Relaxed structures: LaAsO4

In LaAsO4, one As atom in 4 was replaced by Ge or Sn. All runs used one cell of 24 atoms, in which the atoms and the lattice relaxed.

LaAsO4 (I41/a), relaxed in r2SCAN:
{"group": "I4_1/a", "origin": 2, "cell": {"a": 5.19, "c": 11.881}, "sites": [["As", "4b", 0, 0.25, 0.625], ["La", "4a", 0, 0.25, 0.125], ["O", "16f", 0.1291, 0.4939, 0.7014]]}

LaAsO4 (I41/a), relaxed in r2SCAN+rVV10:
{"group": "I4_1/a", "origin": 2, "cell": {"a": 5.175, "c": 11.827}, "sites": [["As", "4a", 0, 0.25, 0.125], ["La", "4b", 0, 0.25, 0.625], ["O", "16f", 0.1297, 0.4939, 0.2019]]}

Ge substituting for As in LaAsO4 (I41/a), 1 in 4, spin-polarized, relaxed in r2SCAN:
24
Lattice="-2.6039 -2.6021 5.945 2.6039 2.6021 5.945 -5.2043 5.2008 0" pbc="T T T"
O -1.349 0.677 2.06
O -3.949 4.518 2.059
As -2.603 -0.001 2.98
La -5.205 2.6 2.977
O -1.924 -1.256 3.895
O -3.282 1.254 3.895
O -1.914 3.859 3.878
O -3.288 6.545 3.878
O -0.655 1.251 5.033
O -4.515 3.926 5.038
As -5.206 0.019 5.944
La -2.579 2.618 5.944
La 2.581 2.585 5.944
As -5.204 5.18 5.944
O -1.273 -0.689 6.84
O -3.933 0.687 6.84
O -1.251 4.549 6.867
O -3.951 5.854 6.867
O -1.253 1.924 8.005
O -3.858 3.283 8.004
La -2.603 -0.001 8.913
Ge -5.205 2.6 8.911
O -1.947 1.349 10.978
O -3.292 3.875 10.983

Ge substituting for As in LaAsO4 (I41/a), 1 in 4, spin-polarized, relaxed in PBEsol:
24
Lattice="-2.5923 -2.5932 5.8946 2.5923 2.5932 5.8946 -5.1822 5.1841 0" pbc="T T T"
O -1.336 0.697 2.031
O -3.933 4.48 2.02
As -2.592 -0.001 2.954
La 0.001 2.593 2.953
O -1.891 -1.256 3.872
O -3.292 1.255 3.872
O -1.885 3.845 3.867
O -3.296 6.524 3.867
O -0.683 1.254 4.98
O -4.482 3.912 4.98
As -5.182 0.015 5.894
La -2.578 2.612 5.894
As -5.184 5.168 5.894
La -2.603 7.757 5.894
O -1.272 -0.703 6.799
O -3.911 0.702 6.799
O -1.252 4.506 6.818
O -3.929 5.863 6.818
O -1.255 1.895 7.925
O -3.841 3.296 7.915
Ge -5.183 2.591 8.837
La -2.591 5.185 8.837
O -1.908 1.338 10.875
O -3.291 3.864 10.875

Ge substituting for As in LaAsO4 (I41/a), 1 in 4, spin-polarized, relaxed in r2SCAN+rVV10:
24
Lattice="-2.597 -2.5941 5.9189 2.597 2.5941 5.9189 -5.1895 5.1837 0" pbc="T T T"
O -1.346 0.679 2.046
O -3.937 4.5 2.043
As -2.596 -0.001 2.968
La -5.191 2.591 2.965
O -1.914 -1.252 3.885
O -3.278 1.249 3.885
O -1.906 3.846 3.866
O -3.281 6.524 3.866
O -0.656 1.248 5.005
O -4.498 3.913 5.011
As -5.193 0.018 5.918
La -2.571 2.608 5.918
La 2.573 2.578 5.918
As -5.189 5.163 5.918
O -1.27 -0.689 6.815
O -3.922 0.687 6.815
O -1.247 4.531 6.843
O -3.94 5.839 6.843
O -1.248 1.913 7.965
O -3.847 3.275 7.962
La -2.596 -0.001 8.874
Ge -5.191 2.591 8.871
O -1.939 1.344 10.924
O -3.287 3.862 10.93

Ge substituting for As in LaAsO4 (I41/a), 1 in 4, spin-polarized, relaxed in HSE06:
24
Lattice="-2.6019 -2.6004 5.9373 2.6019 2.6004 5.9373 -5.2014 5.1985 0" pbc="T T T"
O -1.346 0.673 2.061
O -3.953 4.521 2.076
As -2.601 -0.001 2.975
La -5.202 2.599 2.99
Ge -2.6 5.199 2.97
O -1.916 3.848 3.849
O -3.284 6.55 3.849
O -1.927 -1.256 3.885
O -3.275 1.255 3.885
O -0.644 1.247 5.03
O -4.502 3.92 5.043
As -5.204 0.024 5.938
La -2.558 2.609 5.931
La 2.559 2.59 5.931
As -5.2 5.173 5.938
O -1.273 -0.697 6.821
O -3.93 0.696 6.821
O -1.251 4.555 6.858
O -3.949 5.843 6.858
O -1.255 1.927 7.999
O -3.849 3.276 8.013
La -2.601 -0.001 8.888
O -1.957 1.353 10.968
O -3.3 3.877 10.981

Sn substituting for As in LaAsO4 (I41/a), 1 in 4, spin-polarized, relaxed in r2SCAN:
24
Lattice="-2.6426 -2.6368 5.933 2.6426 2.6368 5.933 -5.2779 5.2663 0" pbc="T T T"
O -4.149 4.508 1.974
O -1.404 0.719 2.065
As -2.641 -0.002 2.983
La 0.002 2.635 2.983
O -1.92 -1.236 3.899
O -3.361 1.233 3.899
O -1.868 3.76 3.933
O -3.406 6.776 3.933
O -0.688 1.225 5.036
O -4.511 4.035 4.984
La -2.58 2.619 5.931
La 2.584 2.651 5.931
As -5.247 5.239 5.931
As -0.027 5.297 5.931
O -1.199 -0.757 6.854
O -4.083 0.753 6.854
O -1.254 4.573 6.852
O -4.02 5.963 6.852
O -3.768 3.391 7.907
O -1.235 1.914 7.998
Sn -5.28 2.631 8.889
La -2.637 5.268 8.886
O -3.406 3.864 10.917
O -1.951 1.408 10.969

Sn substituting for As in LaAsO4 (I41/a), 1 in 4, spin-polarized, relaxed in PBEsol:
24
Lattice="-2.6314 -2.6269 5.8798 2.6314 2.6269 5.8798 -5.2571 5.2481 0" pbc="T T T"
O -4.13 4.468 1.936
O -1.391 0.738 2.035
As -2.63 -0.001 2.955
La 0.001 2.625 2.964
O -1.893 -1.241 3.872
O -3.367 1.238 3.872
O -1.838 3.753 3.921
O -3.416 6.746 3.921
O -4.476 4.023 4.923
O -0.715 1.227 4.979
La -2.579 2.609 5.882
La 2.582 2.642 5.882
As -5.225 5.229 5.879
As -0.029 5.27 5.879
O -1.194 -0.769 6.812
O -4.066 0.766 6.812
O -1.257 4.523 6.8
O -3.998 5.976 6.8
O -3.756 3.404 7.816
O -1.238 1.886 7.915
Sn -5.259 2.623 8.805
La -2.627 5.25 8.795
O -3.409 3.849 10.803
O -1.914 1.397 10.859

Sn substituting for As in LaAsO4 (I41/a), 1 in 4, spin-polarized, relaxed in r2SCAN+rVV10:
24
Lattice="-2.6365 -2.6291 5.9054 2.6365 2.6291 5.9054 -5.2614 5.2465 0" pbc="T T T"
O -4.133 4.488 1.958
O -1.401 0.721 2.05
As -2.634 -0.003 2.97
La 0.003 2.626 2.967
O -1.909 -1.232 3.887
O -3.358 1.226 3.887
O -1.857 3.748 3.92
O -3.398 6.751 3.92
O -0.689 1.221 5.006
O -4.489 4.021 4.955
La -2.571 2.605 5.902
La 2.577 2.648 5.902
As -5.229 5.22 5.903
As -0.026 5.279 5.903
O -1.194 -0.759 6.827
O -4.073 0.754 6.827
O -1.249 4.554 6.828
O -4.006 5.945 6.828
O -3.759 3.382 7.863
O -1.23 1.903 7.956
La -2.628 5.249 8.849
Sn -5.264 2.62 8.85
O -1.942 1.402 10.912
O -3.403 3.849 10.861
